Relaxed structures: HfZr2TiO8

One point defect at a time was put into HfZr2TiO8: Zr vacancy; Ti-on-Zr antisite. The perfect cell has 36 atoms. Its lattice was held, and the atoms relaxed.

HfZr2TiO8 (C2/m), relaxed in HSE06:
{"group": "C2/m", "cell": {"a": 9.529, "b": 6.342, "c": 4.792, "beta": 90.2}, "sites": [["Hf", "2c", 0, 0, 0.5], ["O", "4i", 0.1476, 0, 0.8146], ["O", "4i", 0.1507, 0.5, 0.7907], ["O", "8j", 0.0952, 0.2632, 0.3125], ["Ti", "2d", 0, 0.5, 0.5], ["Zr", "4e", 0.25, 0.25, 0]]}

HfZr2TiO8 (C2/m), relaxed in r2SCAN+rVV10:
{"group": "C2/m", "cell": {"a": 9.528, "b": 6.35, "c": 4.791, "beta": 90.22}, "sites": [["Hf", "2c", 0, 0, 0.5], ["O", "4i", 0.1471, 0, 0.8135], ["O", "4i", 0.1499, 0.5, 0.7906], ["O", "8j", 0.0956, 0.2622, 0.3124], ["Ti", "2d", 0, 0.5, 0.5], ["Zr", "4e", 0.25, 0.25, 0]]}

A neutral Zr vacancy in HfZr2TiO8 (C2/m), 36-atom cell, spin-polarized, relaxed in HSE06:
35
Lattice="-4.751 3.1712 -4.7889 4.7778 3.1712 -4.7957 0.0134 -6.3424 -4.7923" pbc="T T T"
Hf 0.092 -0.005 -12.002
O -0.881 -1.628 -11.114
O -0.826 1.656 -11.1
O 1.467 -0.052 -10.483
Zr 2.544 -1.57 -9.629
Zr 2.337 1.578 -9.594
Zr -2.121 1.586 -9.517
O -0.949 0.189 -8.692
O -1.431 -3.236 -8.619
O 3.375 -3.148 -8.649
O 3.359 0.018 -8.586
O -1.403 3.205 -8.536
O 0.932 -1.679 -8.05
O -3.84 -1.505 -8.105
O 0.852 1.517 -8.088
O 0.959 4.62 -8.011
Ti -0.246 -3.24 -7.366
Ti -4.581 -0.145 -7.344
Ti -0.091 3.339 -6.979
Hf -0.041 -0.012 -6.922
O -0.913 -4.723 -6.364
O -0.923 -1.744 -6.263
O 3.903 1.587 -6.295
O -0.926 1.686 -6.199
O 1.35 -2.727 -6.114
O -3.287 -0.035 -5.842
O 1.533 0.032 -5.656
O 1.443 3.172 -5.732
O -3.819 2.836 -5.625
Zr -2.474 1.652 -4.786
Zr 2.404 1.619 -4.729
O -1.457 -0.04 -3.93
O 0.983 -1.713 -3.415
O 0.937 1.688 -3.289
Hf 0.072 -0.023 -2.58

A neutral Zr vacancy in HfZr2TiO8 (C2/m), 36-atom cell, spin-polarized, relaxed in PBEsol (doubtful):
35
Lattice="-4.7547 3.163 -4.7894 4.7795 3.163 -4.7941 0.0124 -6.326 -4.7917" pbc="T T T"
Hf 0.093 -0.024 -12.008
O -0.856 -1.652 -11.15
O -0.839 1.628 -11.063
O 1.461 -0.025 -10.471
Zr 2.515 -1.577 -9.595
Zr -2.204 1.487 -9.518
Zr 2.328 1.606 -9.521
O 3.387 -3.158 -8.654
O -1.413 -3.183 -8.629
O -1.3 0.018 -8.609
O 3.369 0.021 -8.565
O -1.363 3.146 -8.566
O 0.956 -1.665 -8.087
O -3.867 -1.503 -8.1
O 0.964 1.599 -8.047
O 1.002 4.613 -8.047
Ti -0.174 -3.223 -7.368
Ti -4.603 -0.128 -7.302
Hf 0.011 0.008 -7.128
Ti -0.032 3.275 -7.038
O -0.918 -4.683 -6.352
O -0.892 -1.72 -6.258
O 3.89 1.578 -6.291
O -0.903 1.667 -6.253
O 1.242 -2.689 -6.061
O -3.301 -0.021 -5.831
O 1.444 3.165 -5.734
O 1.466 0.021 -5.639
O -3.764 2.909 -5.598
Zr 2.436 1.551 -4.774
Zr -2.396 1.695 -4.811
O -1.432 0.015 -3.928
O 0.949 -1.685 -3.36
O 0.966 1.679 -3.278
Hf 0.051 -0.004 -2.542

A neutral Zr vacancy in HfZr2TiO8 (C2/m), 36-atom cell, spin-polarized, relaxed in r2SCAN:
35
Lattice="-4.7622 3.1794 -4.797 4.7926 3.1794 -4.8073 0.0152 -6.3587 -4.8021" pbc="T T T"
Hf 0.096 -0.007 -12.033
O -0.883 -1.628 -11.147
O -0.829 1.649 -11.115
O 1.466 -0.04 -10.506
Zr 2.533 -1.575 -9.642
Zr 2.341 1.593 -9.599
Zr -2.143 1.565 -9.54
O 3.397 -3.157 -8.677
O -1.017 0.129 -8.709
O -1.419 -3.221 -8.649
O 3.371 0.021 -8.598
O -1.394 3.196 -8.561
O 0.944 -1.68 -8.074
O -3.844 -1.51 -8.117
O 0.872 1.528 -8.102
O 0.971 4.637 -8.036
Ti -0.216 -3.254 -7.386
Ti -4.598 -0.137 -7.349
Hf -0.022 -0.019 -6.971
Ti -0.085 3.337 -7.003
O -0.924 -4.73 -6.377
O -0.913 -1.746 -6.269
O 3.915 1.591 -6.305
O -0.92 1.672 -6.224
O 1.318 -2.725 -6.102
O -3.3 -0.026 -5.847
O 1.539 0.029 -5.684
O 1.442 3.173 -5.748
O -3.788 2.897 -5.624
Zr 2.432 1.607 -4.752
Zr -2.455 1.672 -4.79
O -1.456 -0.032 -3.923
O 0.978 -1.704 -3.407
O 0.948 1.681 -3.293
Hf 0.065 -0.021 -2.564

A neutral Zr vacancy in HfZr2TiO8 (C2/m), 36-atom cell, spin-polarized, relaxed in r2SCAN+rVV10:
35
Lattice="-4.7497 3.175 -4.7867 4.7781 3.175 -4.795 0.0142 -6.3501 -4.7908" pbc="T T T"
Hf 0.095 -0.005 -12.01
O -0.895 -1.619 -11.122
O -0.827 1.649 -11.093
O 1.454 -0.038 -10.477
Zr 2.52 -1.573 -9.619
Zr 2.328 1.593 -9.572
Zr -2.132 1.554 -9.516
O 3.386 -3.153 -8.66
O -1.012 0.108 -8.695
O -1.415 -3.203 -8.638
O 3.36 0.023 -8.575
O -1.386 3.189 -8.543
O -3.825 -1.507 -8.105
O 0.864 1.529 -8.075
O 0.944 -1.676 -8.049
O 0.971 4.628 -8.01
Ti -0.215 -3.246 -7.371
Ti -4.585 -0.134 -7.336
Ti -0.094 3.333 -6.983
Hf -0.03 -0.023 -6.948
O -0.93 -4.724 -6.371
O 3.907 1.587 -6.295
O -0.914 -1.75 -6.25
O -0.928 1.671 -6.213
O 1.318 -2.74 -6.08
O -3.293 -0.021 -5.832
O 1.531 0.02 -5.668
O 1.431 3.166 -5.733
O -3.791 2.905 -5.596
Zr -2.451 1.674 -4.776
Zr 2.431 1.601 -4.749
O -1.446 -0.027 -3.919
O 0.981 -1.7 -3.398
O 0.951 1.683 -3.285
Hf 0.069 -0.018 -2.561

A neutral Ti-on-Zr antisite in HfZr2TiO8 (C2/m), 36-atom cell, relaxed in HSE06:
36
Lattice="-4.751 3.1712 -4.7889 4.7778 3.1712 -4.7957 0.0134 -6.3424 -4.7923" pbc="T T T"
Hf 0.017 0.013 -11.976
O -0.882 1.667 -11.066
O -0.949 -1.627 -11.006
O 1.414 0.018 -10.457
Ti -2.21 -1.66 -9.616
Zr 2.39 -1.573 -9.573
Zr -2.341 1.544 -9.562
O 3.352 -3.167 -8.685
O -1.494 -3.04 -8.653
O -1.435 -0.114 -8.702
O 3.329 0.014 -8.574
O -1.447 3.158 -8.569
O 0.937 -1.671 -8.055
O -3.845 -1.476 -8.093
O 0.882 1.672 -8.075
O 0.885 4.683 -8.076
Ti -4.685 -0.053 -7.245
Hf -0.022 -0.052 -7.17
Ti 0.032 3.102 -7.166
Ti 0.147 -3.212 -7.083
O -0.924 -4.653 -6.303
O 3.869 1.563 -6.268
O -0.921 1.665 -6.284
O -0.887 -1.672 -6.24
O 1.452 -3.234 -5.779
O -3.321 0.028 -5.786
O 1.412 3.179 -5.798
O 1.417 -0.031 -5.682
O -3.32 3.302 -5.666
Zr -2.36 -1.563 -4.788
Zr -2.431 1.643 -4.774
Zr 2.416 1.56 -4.816
O -1.431 0.049 -3.886
O 0.91 -1.662 -3.293
O 0.88 1.704 -3.312
Hf -0.01 0.009 -2.38

A neutral Ti-on-Zr antisite in HfZr2TiO8 (C2/m), 36-atom cell, relaxed in PBEsol:
36
Lattice="-4.7547 3.163 -4.7894 4.7795 3.163 -4.7941 0.0124 -6.326 -4.7917" pbc="T T T"
Hf 0.017 0.012 -11.979
O -0.885 1.661 -11.066
O -0.953 -1.617 -11.01
O 1.411 0.019 -10.462
Ti -2.22 -1.65 -9.611
Zr 2.388 -1.569 -9.571
Zr -2.343 1.535 -9.565
O 3.355 -3.16 -8.679
O -1.434 -0.113 -8.691
O -1.483 -3.036 -8.643
O 3.334 0.016 -8.572
O -1.445 3.152 -8.568
O 0.936 -1.663 -8.056
O -3.838 -1.48 -8.102
O 0.884 1.66 -8.077
O 0.888 4.672 -8.075
Ti -4.689 -0.051 -7.248
Hf -0.024 -0.049 -7.167
Ti 0.026 3.099 -7.167
Ti 0.135 -3.204 -7.089
O -0.93 -4.646 -6.3
O 3.866 1.558 -6.27
O -0.929 1.657 -6.279
O -0.896 -1.667 -6.242
O 1.449 -3.23 -5.77
O -3.331 0.031 -5.781
O 1.406 3.172 -5.791
O 1.414 -0.034 -5.686
O -3.327 3.297 -5.67
Zr -2.366 -1.555 -4.787
Zr -2.429 1.642 -4.772
Zr 2.414 1.555 -4.815
O -1.428 0.051 -3.881
O 0.916 -1.651 -3.294
O 0.882 1.694 -3.316
Hf -0.009 0.005 -2.379

A neutral Ti-on-Zr antisite in HfZr2TiO8 (C2/m), 36-atom cell, relaxed in r2SCAN:
36
Lattice="-4.7622 3.1794 -4.797 4.7926 3.1794 -4.8073 0.0152 -6.3587 -4.8021" pbc="T T T"
Hf 0.023 0.012 -12.003
O -0.88 1.666 -11.09
O -0.95 -1.621 -11.029
O 1.42 0.019 -10.485
Ti -2.216 -1.659 -9.632
Zr 2.398 -1.577 -9.594
Zr -2.344 1.544 -9.587
O 3.367 -3.175 -8.698
O -1.482 -3.05 -8.662
O -1.433 -0.113 -8.711
O 3.348 0.015 -8.592
O -1.443 3.167 -8.584
O 0.942 -1.669 -8.073
O -3.844 -1.489 -8.113
O 0.889 1.668 -8.093
O 0.892 4.7 -8.092
Ti -4.69 -0.053 -7.261
Hf -0.02 -0.053 -7.183
Ti 0.031 3.109 -7.184
Ti 0.139 -3.222 -7.107
O -0.927 -4.672 -6.316
O -0.892 -1.67 -6.253
O 3.88 1.573 -6.283
O -0.925 1.663 -6.295
O 1.453 -3.245 -5.788
O -3.334 0.03 -5.794
O 1.412 3.188 -5.807
O 1.42 -0.031 -5.701
O -3.329 3.312 -5.68
Zr -2.365 -1.565 -4.795
Zr -2.432 1.65 -4.779
Zr 2.425 1.564 -4.827
O -1.429 0.05 -3.887
O 0.917 -1.659 -3.3
O 0.884 1.703 -3.322
Hf -0.007 0.006 -2.383

A neutral Ti-on-Zr antisite in HfZr2TiO8 (C2/m), 36-atom cell, relaxed in r2SCAN+rVV10:
36
Lattice="-4.7497 3.175 -4.7867 4.7781 3.175 -4.795 0.0142 -6.3501 -4.7908" pbc="T T T"
Hf 0.023 0.013 -11.977
O -0.878 1.665 -11.067
O -0.951 -1.624 -11.006
O 1.411 0.018 -10.459
Ti -2.226 -1.652 -9.6
Zr 2.39 -1.577 -9.572
Zr -2.34 1.539 -9.571
O 3.361 -3.172 -8.681
O -1.428 -0.113 -8.691
O -1.473 -3.046 -8.632
O 3.341 0.014 -8.569
O -1.439 3.162 -8.561
O 0.94 -1.668 -8.052
O -3.825 -1.489 -8.102
O 0.884 1.665 -8.075
O 0.89 4.691 -8.071
Ti -4.681 -0.045 -7.245
Hf -0.022 -0.046 -7.167
Ti 0.017 3.119 -7.168
Ti 0.126 -3.211 -7.096
O -0.929 -4.666 -6.303
O 3.872 1.561 -6.271
O -0.926 1.66 -6.276
O -0.891 -1.671 -6.238
O 1.448 -3.246 -5.773
O -3.325 0.031 -5.782
O 1.407 3.183 -5.793
O 1.415 -0.032 -5.688
O -3.323 3.307 -5.662
Zr -2.366 -1.562 -4.78
Zr -2.419 1.648 -4.766
Zr 2.412 1.563 -4.817
O -1.422 0.047 -3.876
O 0.919 -1.655 -3.294
O 0.881 1.698 -3.317
Hf -0.003 0.008 -2.378
